Relaxed structures: Be2CdHgTe4

In Be2CdHgTe4, every Te atom was replaced by S or Se. Each began in the structure of Be2CdHgTe4, and the atoms and the lattice relaxed within its symmetry.

Be2CdHgTe4 (I-4), relaxed in HSE06 (our DFT code):
{"group": "I-4", "cell": {"a": 6.146, "c": 11.842}, "sites": [["Be", "2a", 0, 0, 0], ["Be", "2d", 0, 0.5, 0.75], ["Cd", "2c", 0, 0.5, 0.25], ["Hg", "2b", 0, 0, 0.5], ["Te", "8g", 0.1982, 0.7506, 0.8747]]}

Be2CdHgTe4 (I-4), relaxed in PBEsol+SOC (our DFT code):
{"group": "I-4", "cell": {"a": 6.087, "c": 11.772}, "sites": [["Be", "2a", 0, 0, 0], ["Be", "2d", 0, 0.5, 0.75], ["Cd", "2c", 0, 0.5, 0.25], ["Hg", "2b", 0, 0, 0.5], ["Te", "8g", 0.1991, 0.7506, 0.8747]]}

Be2CdHgTe4 (I-4), relaxed in r2SCAN0 (VASP):
{"group": "I-4", "cell": {"a": 6.128, "c": 11.824}, "sites": [["Be", "2a", 0, 0, 0], ["Be", "2d", 0, 0.5, 0.75], ["Cd", "2c", 0, 0.5, 0.25], ["Hg", "2b", 0, 0, 0.5], ["Te", "8g", 0.1998, 0.7505, 0.8748]]}

Be2CdHgS4 (I-4), relaxed in HSE06 (our DFT code):
{"group": "I-4", "cell": {"a": 5.459, "c": 10.225}, "sites": [["Be", "2a", 0, 0, 0], ["Be", "2d", 0, 0.5, 0.75], ["Cd", "2c", 0, 0.5, 0.25], ["Hg", "2b", 0, 0, 0.5], ["S", "8g", 0.1843, 0.7515, 0.8743]]}

Be2CdHgSe4 (I-4), relaxed in HSE06 (our DFT code):
{"group": "I-4", "cell": {"a": 5.723, "c": 10.838}, "sites": [["Be", "2a", 0, 0, 0], ["Be", "2d", 0, 0.5, 0.75], ["Cd", "2c", 0, 0.5, 0.25], ["Hg", "2b", 0, 0, 0.5], ["Se", "8g", 0.1893, 0.7515, 0.8743]]}

Be2CdHgSe4 (I-4), relaxed in PBEsol+SOC (our DFT code):
{"group": "I-4", "cell": {"a": 5.672, "c": 10.786}, "sites": [["Be", "2a", 0, 0, 0], ["Be", "2d", 0, 0.5, 0.75], ["Cd", "2c", 0, 0.5, 0.25], ["Hg", "2b", 0, 0, 0.5], ["Se", "8g", 0.19, 0.7516, 0.8743]]}

Be2CdHgSe4 (I-4), relaxed in r2SCAN0 (VASP):
{"group": "I-4", "cell": {"a": 5.707, "c": 10.799}, "sites": [["Be", "2a", 0, 0, 0], ["Be", "2d", 0, 0.5, 0.75], ["Cd", "2c", 0, 0.5, 0.25], ["Hg", "2b", 0, 0, 0.5], ["Se", "8g", 0.19, 0.7514, 0.8743]]}
